Computed properties of CaSn2S3 (I4/mmm)

The starting structure is a calculated one from the Alexandria database (agm005835024).

Our DFT code relaxed the cell in PBEsol, with our DFT code's soft PAW datasets, plane waves to 420 eV, Gaussian smearing of 0.02 eV. A copy was also relaxed with the machine-learned potential PET-OMAD-S, r2SCAN (GPAW) and the hybrid HSE06 (our DFT code).

Computing times, on virtual CPUs of a shared AMD EPYC server
Method | k-points | One run
PBEsol (our DFT code) | 7×7×7 | 15 s on 1 CPU
r2SCAN (GPAW) | 7×7×7 | not given
HSE06 (our DFT code) | 4×4×4 | 45 s on 1 CPU
MN15 (VASP) | 4×4×4 | not given
PET-OMAD-S | n/a | under 1 s on 1 CPU
One run is the wall time to compute the 6-atom cell from scratch, at fixed geometry with those k-points, plus any analysis of its bands, orbitals and charges, which differs between methods. Semilocal runs correct the energies, forces and stresses of HSE06 (our DFT code) and MN15 (VASP) for a coarse k-mesh, and a single run's time leaves them out.

The formation energy's elemental references include the S8 molecule.

The crystal is tetragonal (I4/mmm). Its primitive cell in extended XYZ format, in Å:
6
Lattice="0 0 4.0399 -4.0399 0 0 2.02 -8.6078 2.02" pbc="T T T"
S -2.02 0 2.02
S -2.02 -5.791 2.02
S 0 -2.817 4.04
Ca 0 0 0
Sn -2.02 -2.837 2.02
Sn 0 -5.771 4.04

Ca has 6 S at 2.82 to 2.86 Å; Sn has 6 S at 2.84 to 2.95 Å.

Property | Method and value
Band gap (eV) | r2SCAN gives 0.35
Formation energy (eV/atom) | PBEsol gives −1.045, PET-OMAD-S gives −1.041, r2SCAN gives −1.088, HSE06 gives −1.003
Volume per atom (Å³) | PBEsol gives 23.41, PET-OMAD-S gives 23.39, r2SCAN gives 24.21, HSE06 gives 24.30
Bulk modulus (GPa) | PBEsol gives 61, PET-OMAD-S gives 58
Harmonic-mean electron mass (m_e) | r2SCAN gives 0.153
Harmonic-mean hole mass (m_e) | r2SCAN gives 0.08
Shear modulus (GPa) | PBEsol gives 32, PET-OMAD-S gives 25

LDA in the program GPAW disagrees on the band gap, giving 0.00 eV.

At 0 K, PBEsol finds no imaginary vibration at the zone centre, though r2SCAN finds it unstable, with imaginary vibration at the zone centre (down to 80i cm⁻¹).